Computed properties of Ge2S3Te (Pm)

This crystal was derived from Hf2S3Te (Pm; itself made from HfS2 by substitution) by replacing Hf by Ge.

Method
We optimised the atoms and lattice with plane-wave r2SCAN+D3(BJ) in our DFT code, keeping the symmetry. For comparison we relaxed it with the hybrid HSE06+D3(BJ) (our DFT code), rVV10 (our DFT code) and BEEF-vdW (VASP).

Computing times, on virtual CPUs of a shared Intel Xeon server
Method | k-points | One run
r2SCAN+D3(BJ) (our DFT code) | 6×10×6 | 2.2 min on 1 CPU
rVV10 (our DFT code) | 6×10×6 | 2.7 min on 1 CPU
BEEF-vdW (VASP) | 6×10×6 | not given
r2SCAN (our DFT code) | 6×10×6 | 1.8 min on 1 CPU
HSEsol (our DFT code) | 3×6×3 | 98 s on 1 CPU
HSE06+D3(BJ) (our DFT code) | 5×8×5 | 4 min on 2 CPUs
One run is the wall time to compute the 6-atom cell from scratch, at fixed geometry with those k-points, plus any analysis of its bands, orbitals and charges, which differs between methods.

The formation energy's elemental references include the S8 molecule. HSE06+D3(BJ) (our DFT code): In tests on layered crystals, this functional made a layer's own lattice about 1% too small, and put the layers about 3% too close. HSE06+D3(BJ) tends to make a metal's bands too wide and its moments too large, so a GGA is often nearer to measurement. BEEF-vdW is a GGA with nonlocal correlation for dispersion forces, fitted with surface chemistry in mind. The density of states is a broadened average over interpolated bands, and can be 20% or more from the value at the Fermi level itself.

Structure
The crystal is monoclinic (Pm). Its primitive cell in JSON:
{"lattice_angstrom": [[6.298, 0.0, -0.0071], [0.0, 3.4027, 0.0], [-0.0065, 0.0, 6.2247]], "species": ["S", "S", "S", "Te", "Ge", "Ge"], "fractional": [[0.7794, 0.0, 0.6569], [0.2056, 0.0, 0.3243], [0.7622, 0.5, 0.174], [0.2817, 0.5, 0.8295], [0.9717, 0.0, 0.0173], [0.9995, 0.5, 0.4979]]}

Properties
Method | Formation energy (eV/atom) | Volume per atom (Å³) | Density of states at E_F (states/eV per atom) | Highest phonon at Γ (cm⁻¹)
r2SCAN+D3(BJ) | −0.205 | 22.23 | 0.24 | 365
HSE06+D3(BJ) | −0.241 | 20.82 | 0.15 | n/a
rVV10 | −0.179 | 23.13 | 0.31 | 332
BEEF-vdW | −0.122 | 24.24 | 0.28 | n/a

It has no band gap in r2SCAN+D3(BJ). It has none in HSE06+D3(BJ) either.

Stability
At 0 K, r2SCAN+D3(BJ) finds no imaginary vibration at the zone centre, though rVV10 finds almost no stiffness against one strain.